Relaxed structures: Mg5ZnO6

The amount of N in Mg5ZnO6 was varied, by putting it in place of one O atom (next to 5 Mg and 1 Zn) in cells of 24 and 12 atoms. In each cell the atoms and the lattice relaxed.

N substituting for O (next to 5 Mg and 1 Zn) in Mg5ZnO6 (C2/m), 8.33% N, spin-polarized, relaxed in PBE (VASP):
24
Lattice="0.0281 -5.2102 -3.0218 -0.0297 5.2116 -3.0242 7.4274 2.5648 1.5128" pbc="T T T"
O 1.282 -0.878 -4.533
Mg 2.486 0.853 -4.537
O 1.314 -3.511 -3.036
Mg 2.482 -1.763 -3.025
Mg 0.023 -0.009 -3.024
O 3.721 -0.023 -3.019
O 1.294 1.696 -3.006
Mg 4.913 1.724 -3.021
Mg 2.455 3.451 -3.019
N 6.205 3.474 -3.022
Zn 7.397 5.131 -3.023
Mg -0.006 5.202 -3.024
O 3.718 -2.622 -1.515
O 1.239 -0.894 -1.511
Mg 4.948 -0.881 -1.51
Mg 2.495 0.851 -1.508
O 6.155 0.879 -1.517
Zn -0.013 2.602 -1.512
O 3.7 2.588 -1.506
Mg 4.917 4.33 -1.511
O 6.125 6.09 -1.507
O 3.701 -0.007 -0.002
Mg 4.934 1.722 0
O 6.171 3.432 0.001

N substituting for O (next to 5 Mg and 1 Zn) in Mg5ZnO6 (C2/m), 16.7% N, spin-polarized, relaxed in PBE (VASP):
12
Lattice="0 0 3.0133 0.0556 -5.2172 0 7.4824 2.531 -1.5067" pbc="T T T"
O 1.373 -3.539 0
Mg 5.006 -3.502 0
Mg 2.517 -1.791 0
N 6.305 -1.759 0
Zn 7.5 -0.117 0
Mg 0.051 -0.027 0
O 3.729 -0.026 0
O 3.766 -2.641 1.507
O 1.277 -0.929 1.507
Mg 4.968 -0.885 1.507
Mg 2.51 0.838 1.507
O 6.199 0.87 1.507
